Relaxed structures: HfSnO4

In HfSnO4, every Sn atom was replaced by Si, Ti or Ge. Each began in the structure of HfSnO4, and the atoms and the lattice relaxed within its symmetry.

HfSiO4 (P-4m2), unstable to distortion according to a learned potential, relaxed in r2SCAN (VASP):
{"group": "P-4m2", "cell": {"a": 3.295, "c": 5.581}, "sites": [["Hf", "1a", 0, 0, 0], ["O", "2g", 0, 0.5, 0.1783], ["O", "2g", 0, 0.5, 0.6275], ["Si", "1c", 0.5, 0.5, 0.5]]}

HfTiO4 (P-4m2), held on the lattice of HfSnO4, relaxed in r2SCAN (VASP):
{"group": "P-4m2", "cell": {"a": 3.56, "c": 5.324}, "sites": [["Hf", "1a", 0, 0, 0], ["O", "2g", 0, 0.5, 0.1766], ["O", "2g", 0, 0.5, 0.6594], ["Ti", "1c", 0.5, 0.5, 0.5]]}
